Relaxed structures: Li2S

In Li2S, every Li atom was replaced by Na or Rb. Each began in the structure of Li2S, and the atoms and the lattice relaxed within its symmetry.

Li2S (Fm-3m), relaxed in r2SCAN (GPAW):
{"group": "Fm-3m", "cell": {"a": 5.714}, "sites": [["Li", "8c", 0.25, 0.25, 0.25], ["S", "4a", 0, 0, 0]]}

Rb2S (Fm-3m), relaxed in PBEsol (VASP):
{"group": "Fm-3m", "cell": {"a": 7.68}, "sites": [["Rb", "8c", 0.25, 0.25, 0.25], ["S", "4a", 0, 0, 0]]}

Rb2S (Fm-3m), relaxed in r2SCAN (GPAW):
{"group": "Fm-3m", "cell": {"a": 7.757}, "sites": [["Rb", "8c", 0.25, 0.25, 0.25], ["S", "4a", 0, 0, 0]]}
